Relaxed structures: Cd2HgZn3S6

One point defect at a time was put into Cd2HgZn3S6: Cd-on-Zn antisite (site 1 of 3); Hg-on-Cd antisite (site 2 of 2); Hg interstitial. The perfect cell has 24 atoms. Its lattice was held, and the atoms relaxed.

Cd2HgZn3S6 (Pm), relaxed in r2SCAN:
{"group": "Pm", "cell": {"a": 6.899, "b": 3.968, "c": 9.834, "beta": 90.12}, "sites": [["Cd", "1b", 0.4973, 0.5, 0.0064], ["Cd", "1b", 0.832, 0.5, 0.3427], ["Hg", "1a", 0.0022, 0, 0.9956], ["S", "1a", 0.0189, 0, 0.2538], ["S", "1a", 0.3343, 0, 0.5811], ["S", "1a", 0.6614, 0, 0.9026], ["S", "1b", 0.1735, 0.5, 0.8915], ["S", "1b", 0.4825, 0.5, 0.2629], ["S", "1b", 0.8319, 0.5, 0.5994], ["Zn", "1a", 0.3336, 0, 0.3422], ["Zn", "1a", 0.6631, 0, 0.6656], ["Zn", "1b", 0.1695, 0.5, 0.6561]]}

Cd2HgZn3S6 (Pm), relaxed in PBEsol:
{"group": "Pm", "cell": {"a": 6.846, "b": 3.941, "c": 9.75, "beta": 90.12}, "sites": [["Cd", "1a", 0.4977, 0, 0.0063], ["Cd", "1a", 0.8318, 0, 0.3426], ["Hg", "1b", 0.0025, 0.5, 0.9957], ["S", "1a", 0.1734, 0, 0.8923], ["S", "1a", 0.4827, 0, 0.2627], ["S", "1a", 0.8318, 0, 0.5994], ["S", "1b", 0.0181, 0.5, 0.2537], ["S", "1b", 0.3342, 0.5, 0.5813], ["S", "1b", 0.6617, 0.5, 0.903], ["Zn", "1a", 0.1696, 0, 0.656], ["Zn", "1b", 0.3336, 0.5, 0.3419], ["Zn", "1b", 0.6629, 0.5, 0.6653]]}

Cd2HgZn3S6 (Pm), relaxed in HSE06:
{"group": "Pm", "cell": {"a": 6.928, "b": 3.991, "c": 9.848, "beta": 90.09}, "sites": [["Cd", "1a", 0.4976, 0, 0.0052], ["Cd", "1a", 0.8323, 0, 0.3418], ["Hg", "1b", 0.0023, 0.5, 0.9951], ["S", "1a", 0.1723, 0, 0.8942], ["S", "1a", 0.4838, 0, 0.262], ["S", "1a", 0.832, 0, 0.5984], ["S", "1b", 0.0172, 0.5, 0.2532], ["S", "1b", 0.3342, 0.5, 0.5816], ["S", "1b", 0.6623, 0.5, 0.9041], ["Zn", "1a", 0.1693, 0, 0.6572], ["Zn", "1b", 0.3332, 0.5, 0.3414], ["Zn", "1b", 0.6635, 0.5, 0.6657]]}

A neutral Cd-on-Zn antisite (site 1 of 3) in Cd2HgZn3S6 (Pm), 24-atom cell, relaxed in r2SCAN:
24
Lattice="0 -7.9368 0 6.8988 -3.9684 -0.0073 -0.0103 3.9684 9.8341" pbc="T T T"
Hg 6.883 -7.937 0.006
Hg 0.003 0 0.065
S 5.715 -9.924 1.036
S 2.328 -7.937 0.99
S 5.715 -5.95 1.036
S 2.323 -3.968 0.965
Zn 5.735 -5.937 3.339
Zn 2.318 -3.968 3.29
Zn 5.735 -2 3.339
Zn 2.302 0 3.288
S 1.151 -5.952 3.937
S 1.151 -1.985 3.937
S 4.591 -7.937 3.957
S 4.59 -3.968 4.107
Cd 1.153 -5.964 6.449
Cd 1.153 -1.973 6.449
Cd 4.581 -7.937 6.462
Zn 4.588 -3.968 6.456
S 3.504 -5.841 7.317
S 6.76 -3.968 7.311
S 3.504 -2.096 7.317
S -0.005 -3.968 7.395
Cd 3.447 -5.942 9.82
Cd 3.447 -1.995 9.82

A neutral Cd-on-Zn antisite (site 1 of 3) in Cd2HgZn3S6 (Pm), 24-atom cell, relaxed in PBEsol:
24
Lattice="0 -7.8827 0 6.8463 -3.9414 -0.0071 -0.01 3.9414 9.7503" pbc="T T T"
Hg 6.829 -7.883 0.011
Hg 0.002 0 0.062
S 5.672 -9.857 1.021
S 2.309 -7.883 0.977
S 5.672 -5.908 1.021
S 2.305 -3.941 0.952
Zn 5.691 -5.895 3.314
Zn 2.302 -3.941 3.266
Zn 5.691 -1.987 3.314
Zn 2.285 0 3.265
S 4.557 -7.883 3.922
S 1.143 -5.911 3.903
S 1.143 -1.971 3.903
S 4.556 -3.941 4.071
Cd 4.545 -7.883 6.408
Cd 1.144 -5.925 6.395
Zn 4.556 -3.941 6.404
Cd 1.144 -1.958 6.395
S 3.477 -5.803 7.255
S -0.004 -3.941 7.329
S 6.713 -3.941 7.254
S 3.477 -2.079 7.255
Cd 3.419 -5.902 9.736
Cd 3.419 -1.981 9.736

A neutral Cd-on-Zn antisite (site 1 of 3) in Cd2HgZn3S6 (Pm), 24-atom cell, relaxed in HSE06:
24
Lattice="0 -7.9813 0 6.9283 -3.9907 -0.0052 -0.0074 3.9907 9.8483" pbc="T T T"
Hg 6.914 -7.981 0.019
Hg 0.002 0 0.067
S 5.747 -9.979 1.015
S 2.332 -7.981 0.974
S 5.747 -5.983 1.015
S 2.33 -3.991 0.951
Zn 5.762 -5.971 3.338
Zn 2.327 -3.991 3.294
Zn 5.762 -2.01 3.338
Zn 2.311 0 3.291
S 4.613 -7.981 3.968
S 1.157 -5.986 3.954
S 1.157 -1.996 3.954
S 4.612 -3.991 4.11
Cd 4.604 -7.981 6.479
Cd 1.157 -5.995 6.471
Zn 4.612 -3.991 6.478
Cd 1.157 -1.986 6.471
S 3.517 -5.883 7.33
S 6.803 -3.991 7.334
S 3.517 -2.099 7.33
S -0.004 -3.991 7.406
Cd 3.464 -5.975 9.842
Cd 3.464 -2.006 9.842

A neutral Hg-on-Cd antisite (site 2 of 2) in Cd2HgZn3S6 (Pm), 24-atom cell, relaxed in r2SCAN:
24
Lattice="0 -7.9368 0 6.8988 -3.9684 -0.0073 -0.0103 3.9684 9.8341" pbc="T T T"
Hg 6.878 -7.938 0.042
Hg 6.878 -3.967 0.042
S 2.333 -7.937 0.954
S 2.333 -3.968 0.954
S 5.693 -9.921 1.064
S 5.698 -5.953 1.066
Zn 2.325 -7.943 3.284
Zn 2.325 -3.962 3.284
Zn 5.726 -5.953 3.379
Zn 5.72 -1.984 3.377
S 1.157 -5.953 3.907
S 1.156 -1.984 3.941
S 4.588 -7.937 4.117
S 4.588 -3.968 4.117
Hg 1.166 -5.953 6.442
Zn 4.592 -7.944 6.463
Zn 4.592 -3.961 6.463
Cd 1.154 -1.984 6.465
S 3.586 -5.953 7.248
S 3.561 -1.984 7.247
S 6.755 -7.929 7.341
S 6.755 -3.977 7.341
Cd 3.451 -5.953 9.765
Cd 3.458 -1.984 9.769

A neutral Hg-on-Cd antisite (site 2 of 2) in Cd2HgZn3S6 (Pm), 24-atom cell, relaxed in PBEsol:
24
Lattice="0 -7.8827 0 6.8463 -3.9414 -0.0071 -0.01 3.9414 9.7503" pbc="T T T"
Hg 6.824 -7.884 0.042
Hg 6.824 -3.94 0.042
S 2.313 -7.883 0.941
S 2.313 -3.941 0.941
S 5.651 -9.853 1.048
S 5.656 -5.912 1.049
Zn 2.309 -7.889 3.259
Zn 2.309 -3.935 3.259
Zn 5.676 -1.971 3.35
Zn 5.682 -5.912 3.352
S 1.149 -5.912 3.874
S 1.148 -1.971 3.907
S 4.554 -7.883 4.08
S 4.554 -3.941 4.08
Zn 4.557 -7.889 6.412
Hg 1.155 -5.912 6.39
Zn 4.557 -3.936 6.412
Cd 1.146 -1.971 6.41
S 3.554 -5.912 7.188
S 3.534 -1.971 7.188
S 6.709 -7.874 7.28
S 6.709 -3.95 7.28
Cd 3.424 -5.912 9.683
Cd 3.429 -1.971 9.687

A neutral Hg-on-Cd antisite (site 2 of 2) in Cd2HgZn3S6 (Pm), 24-atom cell, relaxed in HSE06:
24
Lattice="0 -7.9813 0 6.9283 -3.9907 -0.0052 -0.0074 3.9907 9.8483" pbc="T T T"
Hg 6.909 -7.982 0.048
Hg 6.909 -3.99 0.048
S 2.337 -7.982 0.942
S 2.337 -3.99 0.942
S 5.728 -9.977 1.039
S 5.732 -5.986 1.041
Zn 2.333 -7.987 3.289
Zn 2.333 -3.985 3.289
Zn 5.753 -5.986 3.374
Zn 5.748 -1.995 3.372
S 1.162 -5.986 3.93
S 1.161 -1.995 3.956
S 4.61 -7.982 4.118
S 4.61 -3.99 4.118
Zn 4.615 -7.987 6.482
Hg 1.166 -5.986 6.464
Zn 4.615 -3.985 6.482
Cd 1.159 -1.995 6.483
S 3.587 -5.986 7.267
S 3.571 -1.995 7.267
S 6.8 -7.975 7.358
S 6.8 -3.997 7.358
Cd 3.468 -5.986 9.793
Cd 3.473 -1.995 9.796

A neutral Hg interstitial in Cd2HgZn3S6 (Pm), 24-atom cell, relaxed in r2SCAN:
25
Lattice="0 -7.9368 0 6.8988 -3.9684 -0.0073 -0.0103 3.9684 9.8341" pbc="T T T"
Cd 3.515 -2.066 0.037
S 2.603 -7.888 0.997
S 2.083 -3.824 0.979
Hg 6.087 -7.846 1.081
S 5.611 -5.537 1.08
S 5.589 -10.143 1.445
Zn 2.273 -3.901 3.247
Zn 2.306 -7.828 3.274
Zn 5.652 -5.722 3.478
Zn 5.629 -1.931 3.709
S 1.101 -1.874 3.769
S 1.143 -5.879 3.887
S 4.55 -7.774 4.162
S 4.414 -3.896 4.244
Cd 1.158 -2.014 6.222
Cd 1.477 -5.984 6.362
Zn 4.663 -7.928 6.485
Zn 4.58 -3.885 6.562
S 6.876 -8.084 7.046
S 6.81 -3.83 6.95
S 3.537 -1.904 7.228
S 3.747 -5.936 7.377
Hg 0.476 -1.488 8.912
Hg 0.348 -4.091 9.668
Cd 3.316 -1.766 9.757

A neutral Hg interstitial in Cd2HgZn3S6 (Pm), 24-atom cell, relaxed in PBEsol:
25
Lattice="0 -7.8827 0 6.8463 -3.9414 -0.0071 -0.01 3.9414 9.7503" pbc="T T T"
Hg 0.254 -7.846 0.04
Cd 3.489 -9.843 0.066
S 2.108 -3.782 0.947
S 2.537 -7.791 1.032
Hg 6.284 -7.755 1.039
S 5.501 -5.515 1.067
S 5.542 -10.009 1.449
Zn 2.273 -3.889 3.207
Zn 2.291 -7.765 3.312
Zn 5.585 -5.71 3.429
S 1.089 -1.884 3.674
Zn 5.593 -1.924 3.709
S 1.136 -5.816 3.894
S 4.52 -7.732 4.157
S 4.372 -3.879 4.196
Cd 1.19 -2.162 6.089
Cd 1.447 -5.928 6.373
Zn 4.638 -7.891 6.457
Zn 4.535 -3.905 6.505
S 6.789 -3.9 6.619
S 6.814 -8.048 7.131
S 3.506 -1.933 7.15
S 3.712 -5.916 7.343
Hg 0.423 -1.409 8.68
Cd 3.247 -1.775 9.636
